Relaxed structures from a DFT study of Pt on Ga's site in GaAs (F-43m)

They can include metastable forms, forms that only their symmetry keeps from distorting, and reference structures, such as a clean host or a free molecule. Many lattices were held, and may come from another functional.

A supercell with the defect (32 As, 31 Ga and 1 Pt atoms, charge -1), relaxed in r2SCAN:
64
Lattice="0 11.3437 0 -11.3437 0 0 0 0 11.3437" pbc="T T T"
Pt -11.342 0 -0.001
Ga -5.671 -0.001 0
Ga -8.576 2.808 0.03
Ga -5.671 5.671 0
Ga 0.001 5.671 0
Ga -2.766 8.534 0.03
As -10.054 1.446 1.447
As -4.207 1.399 1.4
As -7.087 4.233 1.41
As -1.42 4.262 1.428
As -9.922 7.079 1.428
As -4.255 7.109 1.41
As -7.136 9.943 1.4
As -1.288 9.897 1.446
Ga -8.576 0.029 2.81
Ga -5.651 2.812 2.813
Ga -8.489 5.665 2.83
Ga -2.853 5.676 2.83
Ga -5.691 8.529 2.813
Ga -2.766 11.313 2.809
Ga -11.337 2.888 2.889
Ga -0.005 8.454 2.889
As -7.087 1.409 4.234
As -4.263 4.246 4.247
As -7.079 7.096 4.247
As -4.255 9.933 4.234
As -1.42 1.427 4.263
As -9.903 4.281 4.282
As -1.44 7.061 4.281
As -9.922 9.915 4.263
Ga -5.671 -0.001 5.672
Ga 0.001 -0.001 5.672
Ga -8.489 2.829 5.666
Ga -2.853 2.829 5.677
Ga -5.671 5.671 5.672
Ga 0.001 5.671 5.672
Ga -8.489 8.512 5.677
Ga -2.853 8.512 5.666
As -9.922 1.427 7.081
As -4.255 1.409 7.11
As -7.079 4.246 7.097
As -1.44 4.281 7.062
As -9.903 7.061 7.062
As -4.263 7.096 7.097
As -7.087 9.933 7.11
As -1.42 9.915 7.081
Ga -2.766 0.029 8.534
Ga -5.691 2.812 8.53
Ga -0.005 2.888 8.455
Ga -8.489 5.676 8.513
Ga -2.853 5.665 8.513
Ga -11.337 8.454 8.455
Ga -5.651 8.529 8.53
Ga -8.576 11.312 8.535
As -7.136 1.399 9.944
As -1.289 1.446 9.897
As -4.255 4.233 9.934
As -9.922 4.262 9.916
As -7.087 7.109 9.934
As -1.42 7.079 9.916
As -10.054 9.896 9.897
As -4.207 9.943 9.944
Ga -2.766 2.808 11.313
Ga -8.576 8.533 11.314

A supercell with the defect (108 As, 107 Ga and 1 Pt atoms, charge -1), relaxed in r2SCAN:
216
Lattice="0 17.0155 0 -17.0155 0 0 0 0 17.0155" pbc="T T T"
Ga -5.623 0 0
Ga -14.267 2.821 0.036
Ga -8.508 2.822 0
Ga -11.35 5.661 0.007
Ga 0.002 5.679 0
Ga -14.174 8.508 -0.001
Ga -8.507 8.508 0.002
Ga -2.842 8.509 0
Ga -5.666 11.356 0.007
Ga -8.507 14.195 -0.001
Ga -2.748 14.197 0.042
Pt -16.992 17.008 0.007
As -9.944 1.41 1.41
As -4.178 1.4 1.407
As -12.782 4.247 1.414
As -7.076 4.234 1.415
As -1.41 4.276 1.438
As -15.593 7.096 1.42
As -9.92 7.081 1.416
As -4.266 7.094 1.418
As -12.753 9.925 1.417
As -7.097 9.936 1.416
As -1.423 9.922 1.42
As -15.611 12.749 1.431
As -9.942 12.783 1.413
As -4.234 12.769 1.414
As -12.841 15.616 1.4
As -7.072 15.605 1.41
As -15.759 1.485 1.452
As -1.283 15.56 1.456
Ga -14.285 0.034 2.802
Ga -8.507 0.001 2.82
Ga -11.362 2.833 2.829
Ga -5.629 2.813 2.813
Ga -14.171 5.681 2.84
Ga -8.501 5.657 2.829
Ga -2.842 5.682 2.835
Ga -11.332 8.508 2.833
Ga -5.687 8.51 2.834
Ga -0.001 8.509 2.837
Ga -14.179 11.34 2.83
Ga -2.845 11.337 2.841
Ga -8.517 11.36 2.829
Ga -11.389 14.205 2.811
Ga -5.654 14.184 2.832
Ga -2.748 16.974 2.818
Ga -17.011 2.918 2.92
Ga -0.022 14.112 2.904
As -12.796 1.414 4.234
As -7.077 1.414 4.235
As -9.929 4.245 4.245
As -12.768 12.766 4.25
As -7.09 12.771 4.245
As -9.942 15.602 4.232
As -4.234 15.601 4.247
As -1.414 1.431 4.271
As -15.579 4.311 4.312
As -4.251 4.251 4.252
As -12.749 7.096 4.254
As -7.096 7.083 4.252
As -1.422 7.096 4.259
As -15.596 9.924 4.257
As -9.921 9.932 4.251
As -4.268 9.92 4.255
As -1.437 12.709 4.307
As -15.611 15.584 4.266
Ga -11.357 0.005 5.653
Ga -0.001 0.002 5.677
Ga -14.173 2.842 5.68
Ga -8.501 2.829 5.655
Ga -2.841 2.831 5.68
Ga -11.337 5.669 5.668
Ga -5.675 5.665 5.667
Ga -0.004 5.702 5.701
Ga -14.174 8.51 5.67
Ga -8.508 8.508 5.67
Ga -2.844 8.508 5.672
Ga -5.68 11.347 5.668
Ga -0.001 11.317 5.698
Ga -11.343 11.35 5.665
Ga -14.179 14.186 5.675
Ga -8.517 14.187 5.655
Ga -2.845 14.174 5.679
Ga -5.666 17.008 5.659
As -15.594 1.42 7.095
As -9.923 1.414 7.076
As -4.267 1.417 7.093
As -7.096 4.249 7.085
As -12.748 4.254 7.096
As -1.422 4.258 7.095
As -15.59 7.105 7.104
As -9.924 7.089 7.09
As -4.261 7.086 7.089
As -12.756 9.929 7.087
As -7.092 9.926 7.09
As -1.428 9.912 7.103
As -15.596 12.758 7.092
As -9.921 12.765 7.083
As -4.268 12.761 7.096
As -12.753 15.598 7.09
As -7.097 15.6 7.08
As -1.423 15.596 7.094
Ga -14.174 0.001 8.507
Ga -2.842 0 8.507
Ga -11.329 2.833 8.506
Ga -5.684 2.832 8.511
Ga 0 2.838 8.508
Ga -14.173 5.673 8.507
Ga -8.507 5.669 8.508
Ga -2.842 5.67 8.509
Ga -11.342 8.508 8.507
Ga -5.674 8.507 8.508
Ga -0.003 8.507 8.509
Ga -14.174 11.346 8.506
Ga -8.508 11.346 8.507
Ga -2.844 11.343 8.507
Ga -11.332 14.183 8.507
Ga -5.687 14.182 8.506
Ga -0.001 14.178 8.506
Ga -8.507 17.013 8.508
As -12.748 1.417 9.92
As -7.092 1.414 9.94
As -1.422 1.419 9.921
As -9.918 4.249 9.933
As -15.593 4.259 9.92
As -4.266 4.252 9.923
As -12.754 7.087 9.929
As -7.091 7.088 9.928
As -1.426 7.1 9.916
As -15.59 9.912 9.91
As -9.924 9.926 9.927
As -4.261 9.927 9.93
As -12.749 12.761 9.919
As -7.096 12.764 9.932
As -1.422 12.756 9.919
As -15.593 15.595 9.92
As -9.92 15.6 9.935
As -4.266 15.598 9.921
Ga 0.002 0 11.337
Ga -14.171 2.835 11.331
Ga -2.839 2.839 11.339
Ga -17.012 5.696 11.319
Ga -11.34 5.666 11.35
Ga -5.677 5.667 11.348
Ga -14.173 8.509 11.343
Ga -8.507 8.507 11.347
Ga -2.842 8.506 11.346
Ga -11.337 11.348 11.346
Ga -0.004 11.314 11.313
Ga -14.171 14.175 11.335
Ga -2.842 14.181 11.333
Ga -5.656 0.003 11.364
Ga -8.512 2.827 11.362
Ga -5.675 11.348 11.35
Ga -8.501 14.187 11.359
Ga -11.35 17.009 11.355
As -15.597 1.432 12.737
As -1.432 4.301 12.714
As -15.579 12.704 12.704
As -1.41 15.578 12.74
As -9.94 1.414 12.781
As -4.217 1.41 12.785
As -7.082 4.242 12.774
As -12.764 4.252 12.764
As -15.593 7.096 12.757
As -9.918 7.082 12.766
As -4.266 7.093 12.764
As -12.748 9.92 12.761
As -7.096 9.931 12.766
As -1.422 9.921 12.758
As -9.929 12.771 12.771
As -4.251 12.763 12.764
As -12.782 15.601 12.769
As -7.076 15.601 12.782
Ga -17.003 2.91 14.105
Ga -17.011 14.095 14.098
Ga -8.508 0 14.194
Ga -2.726 0.022 14.216
Ga -11.387 2.812 14.204
Ga -5.65 2.827 14.189
Ga -14.171 5.684 14.181
Ga -8.512 5.653 14.188
Ga -2.839 5.677 14.177
Ga -11.329 8.51 14.182
Ga -5.684 8.505 14.184
Ga 0 8.508 14.177
Ga -14.173 11.335 14.174
Ga -2.841 11.336 14.184
Ga -8.501 11.36 14.187
Ga -11.362 14.186 14.183
Ga -5.629 14.203 14.203
Ga -14.267 16.979 14.194
As -15.759 15.563 15.53
As -12.84 1.404 15.611
As -7.073 1.409 15.606
As -1.227 1.452 15.564
As -9.94 4.235 15.602
As -4.217 4.23 15.606
As -15.597 4.278 15.583
As -12.748 7.095 15.599
As -7.092 7.075 15.602
As -1.422 7.095 15.597
As -15.594 9.921 15.596
As -9.923 9.939 15.601
As -4.267 9.922 15.599
As -1.414 12.745 15.584
As -12.796 12.782 15.601
As -7.077 12.781 15.602
As -9.944 15.606 15.605
As -4.178 15.608 15.615
Ga -11.392 0.003 17.012
Ga -2.726 2.8 16.994
Ga -5.656 5.652 17.013
Ga -0.001 11.339 17.014
Ga -11.357 11.363 17.011
Ga -14.285 14.214 16.981

A supercell with the defect (32 As, 31 Ga and 1 Pt atoms, charge -1), relaxed in HSE06 with r2SCAN's correction to the forces for the k-mesh:
64
Lattice="0 11.3332 0 -11.3332 0 0 0 0 11.3332" pbc="T T T"
Ga -5.667 0 0
Pt 0 0 0
Ga -8.574 2.804 0.033
Ga -5.667 5.666 0
Ga 0 5.666 0
Ga -2.76 8.528 0.033
As -4.2 1.397 1.397
As -7.081 4.227 1.407
As -1.421 4.262 1.426
As -9.911 7.072 1.426
As -4.251 7.106 1.407
As -7.133 9.937 1.397
As -10.057 1.454 1.453
As -1.276 9.88 1.453
Ga -8.574 0.032 2.805
Ga -5.645 2.809 2.809
Ga -8.48 5.659 2.827
Ga -2.854 5.673 2.827
Ga -5.689 8.524 2.809
Ga -2.76 11.301 2.805
Ga -0.003 2.893 2.894
Ga -11.331 8.439 2.894
As -7.081 1.407 4.227
As -4.26 4.243 4.242
As -7.073 7.091 4.242
As -4.251 9.927 4.227
As -1.421 1.427 4.262
As -9.893 4.279 4.278
As -1.439 7.055 4.278
As -9.911 9.907 4.262
Ga -5.667 0 5.667
Ga 0 0 5.667
Ga -8.48 2.827 5.66
Ga -2.854 2.827 5.674
Ga -5.667 5.666 5.667
Ga 0 5.666 5.667
Ga -8.48 8.506 5.674
Ga -2.854 8.506 5.66
As -9.911 1.427 7.071
As -4.251 1.407 7.106
As -7.073 4.243 7.09
As -1.439 4.279 7.054
As -9.893 7.055 7.054
As -4.26 7.091 7.09
As -7.081 9.927 7.106
As -1.421 9.907 7.071
Ga -11.331 2.893 8.44
Ga -0.003 8.439 8.44
Ga -2.76 0.032 8.529
Ga -5.689 2.809 8.524
Ga -8.48 5.673 8.507
Ga -2.854 5.659 8.507
Ga -5.645 8.524 8.524
Ga -8.574 11.301 8.529
As -7.133 1.397 9.936
As -1.276 1.454 9.879
As -4.251 4.227 9.926
As -9.911 4.262 9.906
As -7.081 7.106 9.926
As -1.421 7.072 9.906
As -10.057 9.88 9.879
As -4.2 9.937 9.936
Ga -2.76 2.804 11.301
Ga -8.574 8.528 11.301

A supercell with the defect (32 As, 31 Ga and 1 Pt atoms, charge -1), relaxed in PBEsol with r2SCAN's correction to the forces for the k-mesh:
64
Lattice="0 11.3667 0 -11.3667 0 0 0 0 11.3667" pbc="T T T"
Ga -5.684 0 0
Pt 0 0 0
Ga -8.593 2.813 0.03
Ga -5.684 5.683 0
Ga 0 5.683 0
Ga -2.775 8.553 0.03
As -10.074 1.435 1.434
As -4.217 1.403 1.403
As -7.102 4.243 1.411
As -1.421 4.268 1.43
As -9.945 7.099 1.43
As -4.264 7.125 1.411
As -1.292 9.933 1.434
As -7.149 9.964 1.403
Ga -8.593 0.029 2.814
Ga -5.666 2.819 2.819
Ga -8.507 5.679 2.835
Ga -2.86 5.687 2.835
Ga -5.702 8.547 2.819
Ga -2.775 11.337 2.814
Ga -11.353 2.89 2.891
Ga -0.014 8.476 2.891
As -7.102 1.412 4.242
As -4.264 9.956 4.242
As -1.421 1.431 4.267
As -9.92 4.29 4.29
As -4.273 4.255 4.254
As -7.093 7.112 4.254
As -1.446 7.077 4.29
As -9.945 9.937 4.267
Ga -5.684 0 5.684
Ga 0 0 5.684
Ga -8.507 2.834 5.68
Ga -2.86 2.834 5.687
Ga -5.684 5.683 5.684
Ga 0 5.683 5.684
Ga -8.507 8.532 5.687
Ga -2.86 8.532 5.68
As -9.945 1.431 7.099
As -4.264 1.412 7.124
As -7.093 4.255 7.112
As -1.446 4.29 7.076
As -9.92 7.077 7.076
As -4.273 7.112 7.112
As -1.421 9.937 7.099
As -7.102 9.956 7.124
Ga -5.702 2.819 8.548
Ga -0.014 2.89 8.477
Ga -8.507 5.687 8.532
Ga -2.86 5.679 8.532
Ga -11.353 8.476 8.477
Ga -5.666 8.547 8.548
Ga -2.775 0.029 8.553
Ga -8.593 11.337 8.553
As -1.292 1.435 9.932
As -9.945 4.268 9.936
As -1.421 7.099 9.936
As -10.074 9.933 9.932
As -7.149 1.403 9.963
As -4.264 4.243 9.955
As -7.102 7.125 9.955
As -4.217 9.964 9.963
Ga -2.775 2.813 11.337
Ga -8.593 8.553 11.337
